Computed properties of Li8Hg (I4/mmm)

This crystal was derived from Au8Ag (I4/mmm) by replacing Au by Li, then replacing Ag by Hg.

The geometry is from r2SCAN (VASP, 520 eV cutoff) under symmetry constraints. Values from the machine-learned potential PET-OMat-S and r2SCAN-L (VASP) follow a separate relaxation.

Computing times, on virtual CPUs of a shared Intel Xeon server
Method | k-points | One run
r2SCAN (VASP) | 8×8×8 | not given
SCAN (GPAW) | 8×8×8 | 9.4 min on 2 CPUs
r2SCAN-L (VASP) | 8×8×8 | not given
HSE06 (VASP) | 8×8×8 | not given
HSE12s (VASP) | 8×8×8 | not given
PET-OMat-S | n/a | under 1 s on 1 CPU
One run is the wall time to compute the 9-atom cell from scratch, at fixed geometry with those k-points, plus any analysis of its bands, orbitals and charges, which differs between methods. HSE06 (VASP) takes its exact exchange from every second k-point along each axis.

Optical values are for the mean permittivity over polarisations, from direct transitions, broadened by 0.1 eV or more, and lack excitons, local fields and phonons. They have a k-mesh of their own (12×12×12), which can leave them a few per cent off. Free electrons have Gaussian fillings of 0.2 eV here, and an assumed damping of 0.1 eV. In tests on known metals, the reflectance of orange or red light was typically 5 points off, but up to 30 in coloured ones such as copper and gold. A good reflector's index mostly follows from the damping, and can be several times off. In tests on known crystals, the index and extinction at 193 nm were typically 0.1 off, and at times 0.6. r2SCAN-L is an orbital-free form of r2SCAN, which takes the density's Laplacian in place of the kinetic energy density. The density of states is a broadened average over interpolated bands, and can be 20% or more from the value at the Fermi level itself. A review of the runs doubts the density of states from AM05 (SIESTA), r2SCAN (VASP), SCAN (GPAW), r2SCAN-L (VASP), HSE06 (VASP) and HSE12s (VASP), as the k-mesh, or the interpolation on it, may be too coarse.

The crystal is tetragonal, I4/mmm (No. 139), with a = 8.784 Å, c = 4.321 Å. Its sites are Hg 2a (0, 0, 0); Li 8h (0.342, 0.342, 0), 8i (0, 0.325, 0).

Property | r2SCAN | PET-OMat-S | r2SCAN-L
Formation energy (eV/atom) | −0.136 | −0.131 | −0.119
Volume per atom (Å³) | 18.52 | 18.74 | 18.11
Reflectance at 589 nm (%) | 88.1 | n/a | 86.8
Refractive index at 589 nm | 0.39 | n/a | 0.41
Extinction coefficient at 193 nm | 0.83 | n/a | 0.86
Bulk modulus (GPa) | n/a | 17 | n/a
Density of states at E_F (states/eV per atom) | 0.38 | n/a | 0.39
Highest phonon at Γ (cm⁻¹) | n/a | 325 | n/a

It has no band gap in r2SCAN. It has none in HSE06 or HSE12s either.

At 0 K, local-orbital AM05 in the program SIESTA finds no imaginary vibration at the zone centre.